Relaxed structures: Ga2Al3N5

Hydrostatic pressure was applied to Ga2Al3N5. The atoms and the lattice relaxed at each pressure.

Ga2Al3N5 (I4/mmm), relaxed in r2SCAN (VASP):
{"group": "I4/mmm", "cell": {"a": 2.91, "c": 20.597}, "sites": [["Al", "2b", 0, 0, 0.5], ["Al", "4e", 0, 0, 0.2992], ["Ga", "4e", 0, 0, 0.1009], ["N", "2a", 0, 0, 0], ["N", "4e", 0, 0, 0.202], ["N", "4e", 0, 0, 0.3993]]}

Ga2Al3N5 (I4/mmm), relaxed in LAK (VASP):
{"group": "I4/mmm", "cell": {"a": 2.92, "c": 20.649}, "sites": [["Al", "2b", 0, 0, 0.5], ["Al", "4e", 0, 0, 0.2991], ["Ga", "4e", 0, 0, 0.1007], ["N", "2a", 0, 0, 0], ["N", "4e", 0, 0, 0.202], ["N", "4e", 0, 0, 0.3994]]}

Ga2Al3N5 (I4/mmm), relaxed in WC (SIESTA):
{"group": "I4/mmm", "cell": {"a": 2.931, "c": 20.751}, "sites": [["Al", "2b", 0, 0, 0.5], ["Al", "4e", 0, 0, 0.2994], ["Ga", "4e", 0, 0, 0.101], ["N", "2a", 0, 0, 0], ["N", "4e", 0, 0, 0.2019], ["N", "4e", 0, 0, 0.3993]]}

Ga2Al3N5 (I4/mmm), at 2 GPa, relaxed in r2SCAN (VASP):
{"group": "I4/mmm", "cell": {"a": 2.903, "c": 20.546}, "sites": [["Al", "2b", 0, 0, 0.5], ["Al", "4e", 0, 0, 0.2992], ["Ga", "4e", 0, 0, 0.1009], ["N", "2a", 0, 0, 0], ["N", "4e", 0, 0, 0.202], ["N", "4e", 0, 0, 0.3993]]}

Ga2Al3N5 (I4/mmm), at 2 GPa, relaxed in PBEsol (VASP):
{"group": "I4/mmm", "cell": {"a": 2.906, "c": 20.573}, "sites": [["Al", "2b", 0, 0, 0.5], ["Al", "4e", 0, 0, 0.2993], ["Ga", "4e", 0, 0, 0.1009], ["N", "2a", 0, 0, 0], ["N", "4e", 0, 0, 0.2019], ["N", "4e", 0, 0, 0.3993]]}

Ga2Al3N5 (I4/mmm), at 2 GPa, relaxed in LAK (VASP):
{"group": "I4/mmm", "cell": {"a": 2.912, "c": 20.6}, "sites": [["Al", "2b", 0, 0, 0.5], ["Al", "4e", 0, 0, 0.2991], ["Ga", "4e", 0, 0, 0.1007], ["N", "2a", 0, 0, 0], ["N", "4e", 0, 0, 0.202], ["N", "4e", 0, 0, 0.3994]]}

Ga2Al3N5 (I4/mmm), at 4 GPa, relaxed in r2SCAN (VASP):
{"group": "I4/mmm", "cell": {"a": 2.896, "c": 20.496}, "sites": [["Al", "2b", 0, 0, 0.5], ["Al", "4e", 0, 0, 0.2992], ["Ga", "4e", 0, 0, 0.1009], ["N", "2a", 0, 0, 0], ["N", "4e", 0, 0, 0.202], ["N", "4e", 0, 0, 0.3993]]}

Ga2Al3N5 (I4/mmm), at 4 GPa, relaxed in PBEsol (VASP):
{"group": "I4/mmm", "cell": {"a": 2.899, "c": 20.52}, "sites": [["Al", "2b", 0, 0, 0.5], ["Al", "4e", 0, 0, 0.2993], ["Ga", "4e", 0, 0, 0.1009], ["N", "2a", 0, 0, 0], ["N", "4e", 0, 0, 0.2019], ["N", "4e", 0, 0, 0.3993]]}

Ga2Al3N5 (I4/mmm), at 4 GPa, relaxed in LAK (VASP):
{"group": "I4/mmm", "cell": {"a": 2.905, "c": 20.554}, "sites": [["Al", "2b", 0, 0, 0.5], ["Al", "4e", 0, 0, 0.2991], ["Ga", "4e", 0, 0, 0.1007], ["N", "2a", 0, 0, 0], ["N", "4e", 0, 0, 0.202], ["N", "4e", 0, 0, 0.3994]]}

Ga2Al3N5 (I4/mmm), at 6 GPa, relaxed in r2SCAN (VASP):
{"group": "I4/mmm", "cell": {"a": 2.889, "c": 20.448}, "sites": [["Al", "2b", 0, 0, 0.5], ["Al", "4e", 0, 0, 0.2992], ["Ga", "4e", 0, 0, 0.1009], ["N", "2a", 0, 0, 0], ["N", "4e", 0, 0, 0.202], ["N", "4e", 0, 0, 0.3993]]}

Ga2Al3N5 (I4/mmm), at 6 GPa, relaxed in PBEsol (VASP):
{"group": "I4/mmm", "cell": {"a": 2.892, "c": 20.469}, "sites": [["Al", "2b", 0, 0, 0.5], ["Al", "4e", 0, 0, 0.2993], ["Ga", "4e", 0, 0, 0.1009], ["N", "2a", 0, 0, 0], ["N", "4e", 0, 0, 0.2019], ["N", "4e", 0, 0, 0.3993]]}

Ga2Al3N5 (I4/mmm), at 6 GPa, relaxed in LAK (VASP):
{"group": "I4/mmm", "cell": {"a": 2.898, "c": 20.51}, "sites": [["Al", "2b", 0, 0, 0.5], ["Al", "4e", 0, 0, 0.2992], ["Ga", "4e", 0, 0, 0.1007], ["N", "2a", 0, 0, 0], ["N", "4e", 0, 0, 0.202], ["N", "4e", 0, 0, 0.3994]]}

Ga2Al3N5 (I4/mmm), at 8 GPa, relaxed in r2SCAN (VASP):
{"group": "I4/mmm", "cell": {"a": 2.883, "c": 20.401}, "sites": [["Al", "2b", 0, 0, 0.5], ["Al", "4e", 0, 0, 0.2992], ["Ga", "4e", 0, 0, 0.1009], ["N", "2a", 0, 0, 0], ["N", "4e", 0, 0, 0.202], ["N", "4e", 0, 0, 0.3993]]}

Ga2Al3N5 (I4/mmm), at 8 GPa, relaxed in PBEsol (VASP):
{"group": "I4/mmm", "cell": {"a": 2.885, "c": 20.42}, "sites": [["Al", "2b", 0, 0, 0.5], ["Al", "4e", 0, 0, 0.2993], ["Ga", "4e", 0, 0, 0.1009], ["N", "2a", 0, 0, 0], ["N", "4e", 0, 0, 0.2019], ["N", "4e", 0, 0, 0.3994]]}

Ga2Al3N5 (I4/mmm), at 8 GPa, relaxed in LAK (VASP):
{"group": "I4/mmm", "cell": {"a": 2.892, "c": 20.467}, "sites": [["Al", "2b", 0, 0, 0.5], ["Al", "4e", 0, 0, 0.2992], ["Ga", "4e", 0, 0, 0.1007], ["N", "2a", 0, 0, 0], ["N", "4e", 0, 0, 0.202], ["N", "4e", 0, 0, 0.3995]]}

Ga2Al3N5 (I4/mmm), at 8 GPa, relaxed in WC (SIESTA):
{"group": "I4/mmm", "cell": {"a": 2.9, "c": 20.532}, "sites": [["Al", "2b", 0, 0, 0.5], ["Al", "4e", 0, 0, 0.2995], ["Ga", "4e", 0, 0, 0.101], ["N", "2a", 0, 0, 0], ["N", "4e", 0, 0, 0.2019], ["N", "4e", 0, 0, 0.3993]]}
